Relaxed structures: Mg2YSnN

One point defect at a time was put into Mg2YSnN: Mg-on-Y antisite; Mg-on-Sn antisite; Mg interstitial. The perfect cell has 30 atoms. Its lattice was held, and the atoms relaxed.

A neutral Mg-on-Y antisite in Mg2YSnN (P4/mmm), 30-atom cell, relaxed in r2SCAN:
{"group": "C2/m", "cell": {"a": 12.961, "b": 8.827, "c": 10.467, "beta": 112.14}, "sites": [["Mg", "2a", 0, 0, 0], ["Mg", "4f", 0.25, 0.25, 0.5], ["Mg", "4i", 0.0847, 0.5, 0.3318], ["Mg", "4i", 0.0849, 0, 0.3252], ["Mg", "4i", 0.2453, 0, 0.0036], ["Mg", "8j", 0.081, 0.2465, 0.84], ["N", "4i", 0.08, 0, 0.8394], ["N", "4i", 0.0834, 0.5, 0.8341], ["N", "4i", 0.2491, 0, 0.5004], ["Sn", "4h", 0, 0.2488, 0.5], ["Sn", "8j", 0.1672, 0.2492, 0.1668], ["Y", "2b", 0, 0.5, 0], ["Y", "4i", 0.1642, 0.5, 0.6658], ["Y", "4i", 0.1646, 0, 0.6685]]}

A neutral Mg-on-Y antisite in Mg2YSnN (P4/mmm), 30-atom cell, relaxed in PBEsol:
{"group": "C2/m", "cell": {"a": 12.884, "b": 8.783, "c": 10.399, "beta": 112.04}, "sites": [["Mg", "2a", 0, 0, 0], ["Mg", "4f", 0.25, 0.25, 0.5], ["Mg", "4i", 0.0847, 0.5, 0.3318], ["Mg", "4i", 0.0849, 0, 0.326], ["Mg", "4i", 0.2457, 0, 0.0034], ["Mg", "8j", 0.0811, 0.2471, 0.8393], ["N", "4i", 0.0799, 0, 0.8392], ["N", "4i", 0.0835, 0.5, 0.834], ["N", "4i", 0.2488, 0, 0.5006], ["Sn", "4h", 0, 0.2489, 0.5], ["Sn", "8j", 0.1674, 0.2496, 0.167], ["Y", "2b", 0, 0.5, 0], ["Y", "4i", 0.1643, 0.5, 0.6656], ["Y", "4i", 0.1644, 0, 0.6686]]}

A neutral Mg-on-Sn antisite in Mg2YSnN (P4/mmm), 30-atom cell, relaxed in r2SCAN:
{"group": "C2/m", "cell": {"a": 12.961, "b": 8.827, "c": 10.467, "beta": 112.14}, "sites": [["Mg", "2b", 0, 0.5, 0], ["Mg", "4f", 0.25, 0.25, 0.5], ["Mg", "4i", 0.0829, 0, 0.334], ["Mg", "4i", 0.083, 0.5, 0.3314], ["Mg", "4i", 0.2497, 0.5, 0.0009], ["Mg", "8j", 0.0822, 0.252, 0.834], ["N", "4e", 0.25, 0.25, 0], ["N", "8j", 0.0844, 0.2481, 0.3351], ["Sn", "2a", 0, 0, 0], ["Sn", "4i", 0.1658, 0.5, 0.6673], ["Sn", "4i", 0.1685, 0, 0.6683], ["Y", "4h", 0, 0.2496, 0.5], ["Y", "8j", 0.1693, 0.2457, 0.1694]]}

A neutral Mg-on-Sn antisite in Mg2YSnN (P4/mmm), 30-atom cell, relaxed in PBEsol:
{"group": "C2/m", "cell": {"a": 12.884, "b": 8.783, "c": 10.399, "beta": 112.04}, "sites": [["Mg", "2b", 0, 0.5, 0], ["Mg", "4f", 0.25, 0.25, 0.5], ["Mg", "4i", 0.083, 0, 0.334], ["Mg", "4i", 0.0833, 0.5, 0.3318], ["Mg", "4i", 0.2499, 0.5, 0.001], ["Mg", "8j", 0.0822, 0.2514, 0.834], ["N", "4e", 0.25, 0.25, 0], ["N", "8j", 0.0844, 0.2483, 0.335], ["Sn", "2a", 0, 0, 0], ["Sn", "4i", 0.1657, 0.5, 0.6674], ["Sn", "4i", 0.1683, 0, 0.6683], ["Y", "4h", 0, 0.2495, 0.5], ["Y", "8j", 0.1694, 0.2456, 0.1695]]}

A neutral Mg interstitial in Mg2YSnN (P4/mmm), 30-atom cell, relaxed in r2SCAN:
{"group": "C2/m", "cell": {"a": 12.961, "b": 8.827, "c": 10.467, "beta": 112.14}, "sites": [["Mg", "2c", 0, 0, 0.5], ["Mg", "4g", 0, 0.238, 0], ["Mg", "4i", 0.0942, 0.5, 0.5893], ["Mg", "4i", 0.1509, 0.5, 0.1502], ["Mg", "4i", 0.169, 0, 0.174], ["Mg", "8j", 0.1742, 0.2151, 0.6795], ["N", "4h", 0, 0.2941, 0.5], ["N", "8j", 0.1638, 0.2492, 0.1646], ["Sn", "4i", 0.0812, 0, 0.8292], ["Sn", "4i", 0.083, 0.5, 0.8489], ["Sn", "4i", 0.2339, 0, 0.5092], ["Y", "4e", 0.25, 0.25, 0], ["Y", "8j", 0.0822, 0.26, 0.3352]]}

A neutral Mg interstitial in Mg2YSnN (P4/mmm), 30-atom cell, relaxed in PBEsol:
{"group": "C2/m", "cell": {"a": 12.884, "b": 8.783, "c": 10.399, "beta": 112.04}, "sites": [["Mg", "2c", 0, 0, 0.5], ["Mg", "4g", 0, 0.2387, 0], ["Mg", "4i", 0.0943, 0.5, 0.5899], ["Mg", "4i", 0.1523, 0.5, 0.1516], ["Mg", "4i", 0.1691, 0, 0.1735], ["Mg", "8j", 0.1727, 0.2149, 0.6785], ["N", "4h", 0, 0.291, 0.5], ["N", "8j", 0.1645, 0.2495, 0.1651], ["Sn", "4i", 0.0807, 0, 0.8307], ["Sn", "4i", 0.0825, 0.5, 0.8494], ["Sn", "4i", 0.2342, 0, 0.5087], ["Y", "4e", 0.25, 0.25, 0], ["Y", "8j", 0.0826, 0.2597, 0.335]]}
